Computed properties of LuTaPtZn (P4mm)

This crystal was derived from ScTaPtZn (P4mm; itself made from CuZr by substitution) by replacing Sc by Lu.

We optimised the atoms and lattice with plane-wave r2SCAN in VASP, keeping the symmetry. We then ran AM05+SOC (VASP) and all-electron PW91 (FLEUR) on the result. For comparison we relaxed it with PBEsol (GPAW).

Computing times, on virtual CPUs of a shared server
Method | k-points | One run
r2SCAN (VASP) | 12×12×6 | not given
r2SCAN (GPAW) | 12×12×6 | 2 min on 6 CPUs
PBEsol (GPAW) | 12×12×6 | 1.9 min on 2 CPUs
AM05+SOC (VASP) | 12×12×6 | not given
PW91 (FLEUR) | 12×12×6 | not given
LAK (VASP) | 12×12×6 | not given
One run is the wall time to compute the 4-atom cell from scratch, at fixed geometry with those k-points, plus any analysis of its bands, orbitals and charges, which differs between methods.

A machine-learned potential finds that this structure, once disturbed, distorts and gains at least 29 meV per atom. The density of states is a broadened average over interpolated bands, and can be 20% or more from the value at the Fermi level itself. The Fermi velocity is from interpolated bands, which at times puts it 10 to 20% too low.

Formation energy (eV/atom): r2SCAN gives −0.449, PBEsol gives −0.400
Volume per atom (Å³): r2SCAN gives 18.20, PBEsol gives 17.80
Density of states at E_F (states/eV per atom): r2SCAN gives 0.63, PBEsol gives 0.68, AM05+SOC gives 0.71, PW91 gives 0.70
Mean Fermi velocity (10⁵ m/s): r2SCAN gives 4.0, PBEsol gives 3.8, AM05+SOC gives 3.5, PW91 gives 3.7

It has no band gap in r2SCAN, and the states at the Fermi level are mainly Ta d and Pt d. Local-orbital PBE in the program CP2K has no result, as it failed a test of convergence. The machine-learned potential PET-OMAD-S has no result, as it relaxes the parent to another structure.

{"space_group": "P4mm (No. 99)", "abc_angstrom": [3.32, 3.32, 6.603], "angles": [90, 90, 90], "sites": [["Lu", "1b", 0.5, 0.5, 0.7486], ["Zn", "1a", 0, 0, 0.0298], ["Ta", "1b", 0.5, 0.5, 0.2536], ["Pt", "1a", 0, 0, 0.4681]]}